Relaxed structures: CoNi7

One point defect at a time was put into CoNi7: Ni vacancy (site 3 of 3); Co-on-Ni antisite (site 3 of 3); C interstitial. The perfect cell has 24 atoms. Its lattice was held, and the atoms relaxed.

CoNi7 (P-6m2), spin-polarized, relaxed in r2SCAN:
{"group": "P-6m2", "cell": {"a": 4.916, "c": 4.034}, "sites": [["Co", "1a", 0, 0, 0], ["Ni", "1d", "1/3", "2/3", 0.5], ["Ni", "3j", 0.0004, 0.5002, 0], ["Ni", "3k", 0.333, 0.1665, 0.5]]}

A neutral Ni vacancy (site 3 of 3) in CoNi7 (P-6m2), 24-atom cell, spin-polarized, relaxed in r2SCAN:
23
Lattice="2.458 -4.2573 -4.0343 -4.9159 0 -4.0343 2.458 4.2573 -4.0343" pbc="T T T"
Ni -0.007 -1.419 -10.084
Ni -1.224 -2.133 -8.063
Co 0.009 -0.005 -8.069
Ni 2.471 -0.004 -8.086
Ni -1.228 2.137 -8.064
Ni -1.204 -3.544 -6.054
Ni 2.432 -1.457 -6.058
Ni -2.456 -1.42 -6.051
Ni 1.226 0.715 -6.053
Ni 3.684 0.714 -6.057
Ni 0.009 -1.442 -6.049
Ni -1.234 0.71 -6.046
Ni 0.02 2.88 -6.045
Ni 1.235 -2.143 -4.059
Ni -1.223 -2.13 -4.04
Ni -2.442 0.002 -4.01
Co -0.013 0.003 -4.008
Ni 2.451 -0.005 -4.039
Ni -1.219 2.12 -4.016
Ni 1.228 2.129 -4.034
Ni -0.018 -1.393 -2.023
Ni 1.197 0.712 -2.011
Co -0.009 0.01 -0.027

A neutral Ni vacancy (site 3 of 3) in CoNi7 (P-6m2), 24-atom cell, spin-polarized, relaxed in PBEsol:
23
Lattice="2.4488 -4.2414 -4.0084 -4.8976 0 -4.0084 2.4488 4.2414 -4.0084" pbc="T T T"
Ni 0 -1.41 -10.019
Ni -1.22 -2.126 -8.015
Co 0.006 -0.003 -8.017
Ni 2.467 -0.001 -8.037
Ni -1.223 2.129 -8.016
Ni -1.202 -3.532 -6.016
Ni -2.452 -1.412 -6.013
Ni 0.009 -1.434 -6.009
Ni 2.43 -1.444 -6.015
Ni -1.225 0.708 -6.005
Ni 1.221 0.705 -6.014
Ni 3.672 0.706 -6.02
Ni 0.017 2.859 -6.01
Co 2.436 -4.23 -4.022
Ni -1.218 -2.122 -4.01
Ni 1.228 -2.139 -4.031
Ni -2.431 0.006 -3.986
Co -0.016 0.005 -3.995
Ni 2.443 -0.006 -4.009
Ni -1.214 2.106 -3.988
Ni 1.222 2.122 -4.008
Ni -0.018 -1.383 -2.008
Ni 1.188 0.707 -2

A neutral Co-on-Ni antisite (site 3 of 3) in CoNi7 (P-6m2), 24-atom cell, spin-polarized, relaxed in r2SCAN:
24
Lattice="2.458 -4.2573 -4.0343 -4.9159 0 -4.0343 2.458 4.2573 -4.0343" pbc="T T T"
Ni -1.235 -2.127 -8.071
Ni 1.226 -2.12 -8.054
Co -0.006 0.004 -8.069
Ni 2.449 -0.002 -8.083
Ni -1.235 2.128 -8.071
Ni -1.224 -3.542 -6.052
Ni -2.452 -1.423 -6.051
Ni -0.003 -1.426 -6.05
Ni 2.455 -1.434 -6.05
Ni 1.232 0.701 -6.052
Ni 3.688 0.704 -6.063
Ni -2.449 2.84 -6.051
Ni 0.012 2.849 -6.052
Ni 2.464 2.829 -6.053
Ni -3.676 0.709 -6.049
Ni -1.223 0.712 -6.04
Ni -1.234 -2.124 -4.031
Ni 1.229 -2.12 -4.045
Ni -2.465 -0.004 -4.024
Co -0.007 0.006 -4.017
Ni 2.456 0.005 -4.031
Ni 1.227 2.13 -4.034
Co -1.217 0.703 -2.017
Co -0.009 0.003 -0.017

A neutral Co-on-Ni antisite (site 3 of 3) in CoNi7 (P-6m2), 24-atom cell, spin-polarized, relaxed in PBEsol:
24
Lattice="2.4488 -4.2414 -4.0084 -4.8976 0 -4.0084 2.4488 4.2414 -4.0084" pbc="T T T"
Ni 0.003 -1.411 -10.02
Ni -1.227 -2.119 -8.017
Ni 1.222 -2.119 -8.008
Co -0.001 0.001 -8.017
Ni 2.446 0.001 -8.026
Ni -1.225 2.12 -8.017
Ni -1.222 -3.535 -6.013
Ni -2.447 -1.415 -6.013
Ni 0.001 -1.416 -6.012
Ni 2.449 -1.42 -6.013
Ni -3.673 0.705 -6.011
Ni -1.222 0.707 -6.009
Ni 1.223 0.703 -6.014
Ni 3.674 0.705 -6.017
Ni 0.005 2.831 -6.012
Ni -1.227 -2.119 -4.008
Ni 1.224 -2.119 -4.017
Ni -2.45 0 -3.999
Co -0.001 0.001 -3.997
Ni 2.449 0.001 -4.008
Ni 1.223 2.121 -4.008
Ni 0.001 -1.413 -2.006
Co -1.222 0.706 -2.004
Co -0.001 0 -0.012

A neutral C interstitial in CoNi7 (P-6m2), 24-atom cell, spin-polarized, relaxed in r2SCAN:
25
Lattice="2.458 -4.2573 -4.0343 -4.9159 0 -4.0343 2.458 4.2573 -4.0343" pbc="T T T"
Ni 1.204 0.643 -10.148
Ni 1.247 2.008 -8.177
Ni -1.24 -2.17 -8.119
Co 0.006 -0.065 -8.115
Ni 2.469 -0.071 -8.084
Ni -1.242 2.043 -8.092
Ni -2.455 -1.479 -6.113
Ni -0.004 -1.46 -6.111
Ni 2.457 -1.468 -6.085
Ni -1.24 0.639 -6.115
Ni 1.249 0.635 -6.119
Ni 3.703 0.646 -6.079
Ni -2.473 2.777 -6.081
Ni 1.226 -3.547 -6.031
Ni -0.053 2.737 -6.028
Ni 2.521 2.769 -6.036
Ni 1.266 -2.177 -4.057
Ni 2.46 -0.056 -4.084
Ni -2.513 -0.026 -4.139
Co 0.057 -0.008 -4.142
Ni -1.25 2.092 -4.051
Ni 1.235 2.078 -4.052
Co 2.453 4.207 -4.045
C -1.255 -0.782 -3.057
Ni 1.231 0.68 -2.074

A neutral C interstitial in CoNi7 (P-6m2), 24-atom cell, spin-polarized, relaxed in PBEsol:
25
Lattice="2.4488 -4.2414 -4.0084 -4.8976 0 -4.0084 2.4488 4.2414 -4.0084" pbc="T T T"
Ni 1.203 0.641 -10.08
Ni -1.235 -2.166 -8.063
Co -0.001 -0.067 -8.063
Ni 1.234 1.994 -8.119
Ni 2.457 -0.07 -8.038
Ni -1.233 2.04 -8.039
Ni -2.441 -1.472 -6.071
Ni -0.004 -1.454 -6.072
Ni -1.226 0.638 -6.073
Ni 1.24 0.635 -6.078
Ni 1.222 -3.526 -5.991
Ni 2.45 -1.458 -6.046
Ni 3.685 0.642 -6.042
Ni -0.046 2.731 -5.999
Ni -2.459 2.767 -6.045
Ni 2.512 2.757 -5.988
Ni 2.45 -0.053 -4.053
Ni -2.514 -0.031 -4.109
Co 0.05 -0.016 -4.11
Ni 1.247 -2.172 -4.028
Ni -1.241 2.079 -4.033
Ni 1.226 2.068 -4.029
Co 2.44 4.188 -4.019
C -1.225 -0.764 -3.052
Ni 1.227 0.674 -2.061
